Relaxed structures: W3MoS2Se6

In W3MoS2Se6, every Mo atom was replaced by Ti, V or Re. Each began in the structure of W3MoS2Se6, and the atoms and the lattice relaxed within its symmetry.

W3TiS2Se6 (Pm), relaxed in PBE+D3(BJ) (VASP):
{"group": "Pm", "cell": {"a": 5.703, "b": 3.274, "c": 12.521, "beta": 90.11}, "sites": [["S", "1a", 0.1672, 0, 0.3669], ["S", "1b", 0.6671, 0.5, 0.128], ["Se", "1a", 0.1685, 0, 0.1167], ["Se", "1a", 0.8333, 0, 0.885], ["Se", "1a", 0.8342, 0, 0.616], ["Se", "1b", 0.3322, 0.5, 0.6156], ["Se", "1b", 0.3353, 0.5, 0.8849], ["Se", "1b", 0.6683, 0.5, 0.3874], ["Ti", "1a", 0.8188, 0, 0.2487], ["W", "1a", 0.1667, 0, 0.7507], ["W", "1b", 0.3419, 0.5, 0.2502], ["W", "1b", 0.6666, 0.5, 0.75]]}

W3VS2Se6 (Pm), relaxed in PBE+D3(BJ) (VASP):
{"group": "Pm", "cell": {"a": 5.629, "b": 3.249, "c": 12.474, "beta": 90.14}, "sites": [["S", "1a", 0.1601, 0, 0.6319], ["S", "1b", 0.674, 0.5, 0.8663], ["Se", "1a", 0.1617, 0, 0.8839], ["Se", "1a", 0.8309, 0, 0.114], ["Se", "1a", 0.8346, 0, 0.3861], ["Se", "1b", 0.3327, 0.5, 0.3865], ["Se", "1b", 0.3334, 0.5, 0.1141], ["Se", "1b", 0.6733, 0.5, 0.617], ["V", "1a", 0.8305, 0, 0.75], ["W", "1a", 0.1662, 0, 0.2498], ["W", "1b", 0.3363, 0.5, 0.75], ["W", "1b", 0.6663, 0.5, 0.2505]]}
